Relaxed structures: CsAgO

In CsAgO, every Cs atom was replaced by Na, K or Rb. Each began in the structure of CsAgO, and the atoms and the lattice relaxed within its symmetry.

CsAgO (I4/mmm), relaxed in TPSS (VASP):
{"group": "I4/mmm", "cell": {"a": 10.355, "c": 6.262}, "sites": [["Ag", "8h", 0.1403, 0.1403, 0], ["Cs", "8j", 0, 0.3068, 0.5], ["O", "8i", 0, 0.2829, 0]]}

NaAgO (I4/mmm), relaxed in r2SCAN (VASP):
{"group": "I4/mmm", "cell": {"a": 9.415, "c": 4.595}, "sites": [["Ag", "8h", 0.1583, 0.1583, 0], ["Na", "8j", 0, 0.3407, 0.5], ["O", "8i", 0, 0.31, 0]]}

KAgO (I4/mmm), relaxed in r2SCAN (VASP):
{"group": "I4/mmm", "cell": {"a": 9.843, "c": 5.45}, "sites": [["Ag", "8h", 0.1487, 0.1487, 0], ["K", "8j", 0, 0.3212, 0.5], ["O", "8i", 0, 0.2949, 0]]}

KAgO (I4/mmm), relaxed in LDA (CP2K):
{"group": "I4/mmm", "cell": {"a": 9.589, "c": 5.32}, "sites": [["Ag", "8h", 0.1508, 0.1508, 0], ["K", "8j", 0, 0.3192, 0.5], ["O", "8i", 0, 0.2986, 0]]}

RbAgO (I4/mmm), relaxed in r2SCAN (VASP):
{"group": "I4/mmm", "cell": {"a": 10.047, "c": 5.802}, "sites": [["Ag", "8h", 0.1451, 0.1451, 0], ["O", "8i", 0, 0.2888, 0], ["Rb", "8j", 0, 0.3143, 0.5]]}

RbAgO (I4/mmm), relaxed in TPSS (VASP):
{"group": "I4/mmm", "cell": {"a": 10.163, "c": 5.884}, "sites": [["Ag", "8h", 0.1432, 0.1432, 0], ["O", "8i", 0, 0.2882, 0], ["Rb", "8j", 0, 0.3139, 0.5]]}

RbAgO (I4/mmm), relaxed in LDA (CP2K):
{"group": "I4/mmm", "cell": {"a": 9.793, "c": 5.679}, "sites": [["Ag", "8h", 0.1468, 0.1468, 0], ["O", "8i", 0, 0.2923, 0], ["Rb", "8j", 0, 0.3109, 0.5]]}

RbAgO (I4/mmm), held on the lattice of CsAgO, relaxed in r2SCAN (VASP):
{"group": "I4/mmm", "cell": {"a": 10.26, "c": 6.211}, "sites": [["Ag", "8h", 0.1428, 0.1428, 0], ["O", "8i", 0, 0.285, 0], ["Rb", "8j", 0, 0.3179, 0.5]]}

RbAgO (I4/mmm), held on the lattice of CsAgO, relaxed in LDA (CP2K):
{"group": "I4/mmm", "cell": {"a": 9.966, "c": 6.082}, "sites": [["Ag", "8h", 0.1447, 0.1447, 0], ["O", "8i", 0, 0.289, 0], ["Rb", "8j", 0, 0.3147, 0.5]]}
